Relaxed structures: BaSr2Mn2Si4O14

One point defect at a time was put into BaSr2Mn2Si4O14: Mn vacancy (4-fold site); Mn vacancy (10-fold site). The perfect cell has 46 atoms. Its lattice was held, and the atoms relaxed.

BaSr2Mn2Si4O14 (C2), spin-polarized, relaxed in HSE06:
{"group": "C2", "cell": {"a": 14.66, "b": 7.784, "c": 5.169, "beta": 93.31}, "sites": [["Ba", "2a", 0, 0.0024, 0], ["Mn", "2a", 0, 0.5292, 0], ["Mn", "2b", 0, 0.3371, 0.5], ["O", "4c", 0.059, 0.3542, 0.1939], ["O", "4c", 0.0625, 0.7035, 0.2178], ["O", "4c", 0.0962, 0.145, 0.6341], ["O", "4c", 0.0986, 0.5137, 0.6665], ["O", "4c", 0.162, 0.8298, 0.6206], ["O", "4c", 0.1839, 0.0348, 0.2088], ["O", "4c", 0.2276, 0.5878, 0.3305], ["Si", "4c", 0.1309, 0.6522, 0.4597], ["Si", "4c", 0.1739, 0.0298, 0.5134], ["Sr", "4c", 0.203, 0.3244, 0.9816]]}

BaSr2Mn2Si4O14 (C2), spin-polarized, relaxed in r2SCAN+rVV10:
{"group": "C2", "cell": {"a": 14.6, "b": 7.76, "c": 5.136, "beta": 93.43}, "sites": [["Ba", "2a", 0, 0.0027, 0], ["Mn", "2a", 0, 0.5291, 0], ["Mn", "2b", 0, 0.3356, 0.5], ["O", "4c", 0.06, 0.353, 0.1935], ["O", "4c", 0.061, 0.7053, 0.2219], ["O", "4c", 0.0962, 0.1463, 0.6349], ["O", "4c", 0.0994, 0.5124, 0.671], ["O", "4c", 0.1622, 0.8301, 0.6269], ["O", "4c", 0.1838, 0.0337, 0.2078], ["O", "4c", 0.2269, 0.5887, 0.3286], ["Si", "4c", 0.1305, 0.6525, 0.4633], ["Si", "4c", 0.174, 0.0299, 0.5148], ["Sr", "4c", 0.2042, 0.3241, 0.9816]]}

A neutral Mn vacancy (4-fold site) in BaSr2Mn2Si4O14 (C2), 46-atom cell, spin-polarized, relaxed in HSE06 (doubtful: the result may have an error that comes from the set-up or the analysis):
{"group": "C2", "cell": {"a": 14.66, "b": 7.784, "c": 10.338, "beta": 93.31}, "sites": [["Ba", "2a", 0, 0.9765, 0], ["Ba", "2b", 0, 0.0032, 0.5], ["Mn", "2b", 0, 0.5221, 0.5], ["Mn", "4c", 0.0057, 0.3362, 0.7591], ["O", "4c", 0.0447, 0.3182, 0.0918], ["O", "4c", 0.0568, 0.3468, 0.5969], ["O", "4c", 0.0652, 0.6997, 0.5967], ["O", "4c", 0.0677, 0.7281, 0.1142], ["O", "4c", 0.0896, 0.5026, 0.3151], ["O", "4c", 0.0912, 0.1464, 0.3089], ["O", "4c", 0.0934, 0.5029, 0.8142], ["O", "4c", 0.0946, 0.1559, 0.8086], ["O", "4c", 0.1534, 0.8334, 0.8042], ["O", "4c", 0.1671, 0.8304, 0.318], ["O", "4c", 0.1836, 0.0363, 0.6001], ["O", "4c", 0.1919, 0.0417, 0.1059], ["O", "4c", 0.2293, 0.5845, 0.1699], ["O", "4c", 0.2299, 0.5971, 0.6626], ["Si", "4c", 0.1298, 0.6539, 0.7221], ["Si", "4c", 0.1304, 0.6595, 0.2272], ["Si", "4c", 0.1724, 0.0321, 0.7522], ["Si", "4c", 0.1735, 0.0302, 0.2555], ["Sr", "4c", 0.1905, 0.3416, 0.9903], ["Sr", "4c", 0.2024, 0.3264, 0.491]]}

A neutral Mn vacancy (4-fold site) in BaSr2Mn2Si4O14 (C2), 46-atom cell, spin-polarized, relaxed in PBEsol (doubtful: the result may have an error that comes from the set-up or the analysis):
{"group": "C2", "cell": {"a": 14.614, "b": 7.755, "c": 10.279, "beta": 93.62}, "sites": [["Ba", "2a", 0, 0.983, 0], ["Ba", "2b", 0, 0.0006, 0.5], ["Mn", "2b", 0, 0.5212, 0.5], ["Mn", "4c", 0.005, 0.3329, 0.7575], ["O", "4c", 0.0491, 0.3239, 0.102], ["O", "4c", 0.0566, 0.7369, 0.1292], ["O", "4c", 0.0577, 0.3456, 0.5952], ["O", "4c", 0.0638, 0.7013, 0.5976], ["O", "4c", 0.0896, 0.144, 0.313], ["O", "4c", 0.0898, 0.501, 0.3246], ["O", "4c", 0.0943, 0.4998, 0.8162], ["O", "4c", 0.0955, 0.1551, 0.8124], ["O", "4c", 0.1572, 0.8324, 0.8096], ["O", "4c", 0.169, 0.8291, 0.3247], ["O", "4c", 0.1843, 0.0361, 0.6005], ["O", "4c", 0.1898, 0.0379, 0.1049], ["O", "4c", 0.2251, 0.5874, 0.1666], ["O", "4c", 0.23, 0.5982, 0.6609], ["Si", "4c", 0.1271, 0.6606, 0.2331], ["Si", "4c", 0.1299, 0.6537, 0.7241], ["Si", "4c", 0.1725, 0.0283, 0.2571], ["Si", "4c", 0.1748, 0.0325, 0.7545], ["Sr", "4c", 0.1912, 0.3392, 0.991], ["Sr", "4c", 0.202, 0.3264, 0.4897]]}

A neutral Mn vacancy (4-fold site) in BaSr2Mn2Si4O14 (C2), 46-atom cell, spin-polarized, relaxed in r2SCAN (doubtful: the result may have an error that comes from the set-up or the analysis):
{"group": "C2", "cell": {"a": 14.659, "b": 7.785, "c": 10.32, "beta": 93.4}, "sites": [["Ba", "2a", 0, 0.9784, 0], ["Ba", "2b", 0, 0.0024, 0.5], ["Mn", "2b", 0, 0.5221, 0.5], ["Mn", "4c", 0.0052, 0.3358, 0.7592], ["O", "4c", 0.0465, 0.3198, 0.0949], ["O", "4c", 0.0569, 0.3462, 0.5967], ["O", "4c", 0.0647, 0.7006, 0.5982], ["O", "4c", 0.0651, 0.7275, 0.1166], ["O", "4c", 0.0905, 0.5028, 0.3178], ["O", "4c", 0.0915, 0.1463, 0.3103], ["O", "4c", 0.0938, 0.5028, 0.8158], ["O", "4c", 0.0947, 0.1551, 0.8099], ["O", "4c", 0.1548, 0.8332, 0.8066], ["O", "4c", 0.1672, 0.8303, 0.3193], ["O", "4c", 0.1838, 0.036, 0.6007], ["O", "4c", 0.191, 0.0406, 0.1057], ["O", "4c", 0.2286, 0.5861, 0.1687], ["O", "4c", 0.2295, 0.597, 0.6626], ["Si", "4c", 0.1298, 0.6596, 0.2284], ["Si", "4c", 0.1298, 0.6542, 0.7236], ["Si", "4c", 0.173, 0.0322, 0.7533], ["Si", "4c", 0.1735, 0.0299, 0.2562], ["Sr", "4c", 0.192, 0.3402, 0.9906], ["Sr", "4c", 0.2023, 0.3269, 0.4903]]}

A neutral Mn vacancy (4-fold site) in BaSr2Mn2Si4O14 (C2), 46-atom cell, spin-polarized, relaxed in r2SCAN+rVV10 (doubtful: the result may have an error that comes from the set-up or the analysis):
{"group": "C2", "cell": {"a": 14.6, "b": 7.76, "c": 10.272, "beta": 93.43}, "sites": [["Ba", "2a", 0, 0.9807, 0], ["Ba", "2b", 0, 0.0022, 0.5], ["Mn", "2b", 0, 0.5222, 0.5], ["Mn", "4c", 0.0053, 0.335, 0.7596], ["O", "4c", 0.0469, 0.3214, 0.0938], ["O", "4c", 0.0575, 0.3457, 0.5968], ["O", "4c", 0.0613, 0.7293, 0.1203], ["O", "4c", 0.0643, 0.7015, 0.5993], ["O", "4c", 0.0905, 0.1466, 0.3097], ["O", "4c", 0.0907, 0.5011, 0.3192], ["O", "4c", 0.0944, 0.5019, 0.8173], ["O", "4c", 0.0949, 0.155, 0.811], ["O", "4c", 0.1563, 0.8331, 0.8089], ["O", "4c", 0.1667, 0.8301, 0.3213], ["O", "4c", 0.1843, 0.0359, 0.601], ["O", "4c", 0.1903, 0.0387, 0.1051], ["O", "4c", 0.2275, 0.5882, 0.1674], ["O", "4c", 0.2298, 0.5972, 0.6625], ["Si", "4c", 0.1285, 0.6599, 0.2296], ["Si", "4c", 0.13, 0.6543, 0.7249], ["Si", "4c", 0.173, 0.0293, 0.2564], ["Si", "4c", 0.1738, 0.0325, 0.7543], ["Sr", "4c", 0.1933, 0.3386, 0.9912], ["Sr", "4c", 0.2025, 0.3269, 0.4902]]}

A neutral Mn vacancy (10-fold site) in BaSr2Mn2Si4O14 (C2), 46-atom cell, spin-polarized, relaxed in HSE06 (doubtful: the result may have an error that comes from the set-up or the analysis):
{"group": "C2", "cell": {"a": 14.66, "b": 7.784, "c": 10.338, "beta": 93.31}, "sites": [["Ba", "4c", 0.0011, 0.0188, 0.7312], ["Mn", "2a", 0, 0.346, 0], ["Mn", "4c", 0.0084, 0.5207, 0.7234], ["O", "4c", 0.0514, 0.6984, 0.3792], ["O", "4c", 0.0568, 0.3551, 0.8437], ["O", "4c", 0.0658, 0.7038, 0.8402], ["O", "4c", 0.0665, 0.3745, 0.3338], ["O", "4c", 0.0871, 0.5127, 0.0648], ["O", "4c", 0.0922, 0.1579, 0.0595], ["O", "4c", 0.1038, 0.5232, 0.6157], ["O", "4c", 0.1122, 0.1432, 0.5775], ["O", "4c", 0.1537, 0.832, 0.0531], ["O", "4c", 0.1657, 0.8242, 0.5605], ["O", "4c", 0.1826, 0.0286, 0.3529], ["O", "4c", 0.185, 0.0374, 0.8529], ["O", "4c", 0.2159, 0.5665, 0.4242], ["O", "4c", 0.2301, 0.5879, 0.9175], ["Si", "4c", 0.1256, 0.6448, 0.4933], ["Si", "4c", 0.128, 0.6549, 0.9665], ["Si", "4c", 0.1703, 0.0338, 0.0036], ["Si", "4c", 0.1802, 0.0238, 0.5073], ["Sr", "4c", 0.2069, 0.3153, 0.7376], ["Sr", "4c", 0.2076, 0.3209, 0.2444]]}

A neutral Mn vacancy (10-fold site) in BaSr2Mn2Si4O14 (C2), 46-atom cell, spin-polarized, relaxed in PBEsol (doubtful: the result may have an error that comes from the set-up or the analysis):
{"group": "C2", "cell": {"a": 14.614, "b": 7.755, "c": 10.279, "beta": 93.62}, "sites": [["Ba", "4c", 0.0018, 0.0183, 0.7307], ["Mn", "2a", 0, 0.3409, 0], ["Mn", "4c", 0.0087, 0.5209, 0.7251], ["O", "4c", 0.0493, 0.7018, 0.3787], ["O", "4c", 0.0582, 0.3536, 0.8446], ["O", "4c", 0.0639, 0.7052, 0.8419], ["O", "4c", 0.0664, 0.3732, 0.3358], ["O", "4c", 0.0878, 0.5091, 0.0694], ["O", "4c", 0.091, 0.1561, 0.0618], ["O", "4c", 0.1047, 0.5221, 0.6173], ["O", "4c", 0.1108, 0.1481, 0.5772], ["O", "4c", 0.1546, 0.8296, 0.0575], ["O", "4c", 0.1654, 0.8262, 0.5636], ["O", "4c", 0.1824, 0.0296, 0.3512], ["O", "4c", 0.1838, 0.0356, 0.8517], ["O", "4c", 0.2155, 0.5698, 0.4214], ["O", "4c", 0.2297, 0.5871, 0.9154], ["Si", "4c", 0.1248, 0.646, 0.4936], ["Si", "4c", 0.1275, 0.6524, 0.9686], ["Si", "4c", 0.17, 0.032, 0.0044], ["Si", "4c", 0.1797, 0.0267, 0.5075], ["Sr", "4c", 0.2065, 0.3218, 0.2434], ["Sr", "4c", 0.2076, 0.316, 0.7382]]}

A neutral Mn vacancy (10-fold site) in BaSr2Mn2Si4O14 (C2), 46-atom cell, spin-polarized, relaxed in r2SCAN (doubtful: the result may have an error that comes from the set-up or the analysis):
{"group": "C2", "cell": {"a": 14.659, "b": 7.785, "c": 10.32, "beta": 93.4}, "sites": [["Ba", "4c", 0.0013, 0.0189, 0.7302], ["Mn", "2a", 0, 0.3437, 0], ["Mn", "4c", 0.0081, 0.521, 0.7254], ["O", "4c", 0.0513, 0.6991, 0.3785], ["O", "4c", 0.058, 0.3545, 0.8446], ["O", "4c", 0.0651, 0.7046, 0.8428], ["O", "4c", 0.0656, 0.3714, 0.335], ["O", "4c", 0.0875, 0.5124, 0.0682], ["O", "4c", 0.0921, 0.1572, 0.0603], ["O", "4c", 0.1036, 0.5233, 0.6164], ["O", "4c", 0.1124, 0.1459, 0.5759], ["O", "4c", 0.1544, 0.8318, 0.0557], ["O", "4c", 0.165, 0.8253, 0.5611], ["O", "4c", 0.1831, 0.0287, 0.352], ["O", "4c", 0.1843, 0.0361, 0.8527], ["O", "4c", 0.2154, 0.5665, 0.4242], ["O", "4c", 0.2297, 0.5878, 0.9179], ["Si", "4c", 0.1252, 0.6451, 0.4937], ["Si", "4c", 0.128, 0.6548, 0.9689], ["Si", "4c", 0.1704, 0.0332, 0.004], ["Si", "4c", 0.1804, 0.0247, 0.5069], ["Sr", "4c", 0.2071, 0.3212, 0.2441], ["Sr", "4c", 0.2076, 0.3157, 0.7378]]}

A neutral Mn vacancy (10-fold site) in BaSr2Mn2Si4O14 (C2), 46-atom cell, spin-polarized, relaxed in r2SCAN+rVV10 (doubtful: the result may have an error that comes from the set-up or the analysis):
{"group": "C2", "cell": {"a": 14.6, "b": 7.76, "c": 10.272, "beta": 93.43}, "sites": [["Ba", "4c", 0.0014, 0.019, 0.7297], ["Mn", "2a", 0, 0.3417, 0], ["Mn", "4c", 0.0078, 0.5212, 0.7268], ["O", "4c", 0.0509, 0.6999, 0.378], ["O", "4c", 0.0589, 0.354, 0.845], ["O", "4c", 0.0641, 0.7058, 0.8446], ["O", "4c", 0.0654, 0.3706, 0.336], ["O", "4c", 0.0874, 0.5114, 0.0706], ["O", "4c", 0.0916, 0.1571, 0.061], ["O", "4c", 0.1036, 0.523, 0.6174], ["O", "4c", 0.1118, 0.1481, 0.5747], ["O", "4c", 0.1546, 0.8315, 0.0582], ["O", "4c", 0.1644, 0.826, 0.5621], ["O", "4c", 0.1833, 0.0285, 0.3512], ["O", "4c", 0.1838, 0.0348, 0.8524], ["O", "4c", 0.2154, 0.5674, 0.4237], ["O", "4c", 0.2293, 0.588, 0.9178], ["Si", "4c", 0.1248, 0.6451, 0.494], ["Si", "4c", 0.1276, 0.6546, 0.9705], ["Si", "4c", 0.1703, 0.0326, 0.0045], ["Si", "4c", 0.1801, 0.0254, 0.5067], ["Sr", "4c", 0.2072, 0.3212, 0.2442], ["Sr", "4c", 0.2081, 0.3153, 0.738]]}
